CsRbSnI6 (P4/nmm)

This crystal was modelled from CsRbSnI6 (F-43m; itself made from Cs2SnI6 by substitution) by rearranging the Rb and Cs atoms into a pattern of space group P4/nmm.

Method
Structure relaxed by PBEsol in the program VASP. Relaxed separately: the machine-learned potential MACE-MPA-0.

Computing times, on virtual CPUs of a shared server
Method | k-points | One run
PBEsol (VASP) | 3×3×2 | 5.1 min on 2 CPUs
TPSS (VASP) | 3×3×2 | 4.5 min on 4 CPUs
MACE-MPA-0 | n/a | under 1 s on 1 CPU
One run is the wall time to compute the 18-atom cell from scratch, at fixed geometry with those k-points, plus any analysis of its bands, orbitals and charges, which differs between methods.

The formation energy's elemental references include the I2 molecule.

Structure
The crystal is tetragonal (P4/nmm). Its primitive cell in extended XYZ format, in Å:
18
Lattice="5.7792 5.7792 0 -5.7792 5.7792 0 0 0 11.3853" pbc="T T T"
Rb 2.89 2.89 2.846
Rb -2.89 2.89 2.846
Cs -2.89 2.89 8.539
Cs 2.89 2.89 8.539
Sn 0 0 0.019
Sn 0 5.779 5.673
I -2.872 5.779 5.651
I 2.907 5.779 0.041
I 0 0 8.533
I 0 5.779 2.807
I 0 0 2.886
I 0 5.779 8.545
I 2.872 5.779 5.651
I -2.907 5.779 0.041
I 0 8.651 5.651
I 0 2.872 0.041
I 0 2.907 5.651
I 0 8.687 0.041

Sn has 6 I at 2.87 Å.

Stability
At 0 K, MACE-MPA-0 finds a vibration that is very soft or unstable.

Properties
Property | Method and value
Formation energy (eV/atom) | PBEsol gives −1.097, MACE-MPA-0 gives −1.065
Volume per atom (Å³) | PBEsol gives 42.25, MACE-MPA-0 gives 47.27

It has no band gap in PBEsol.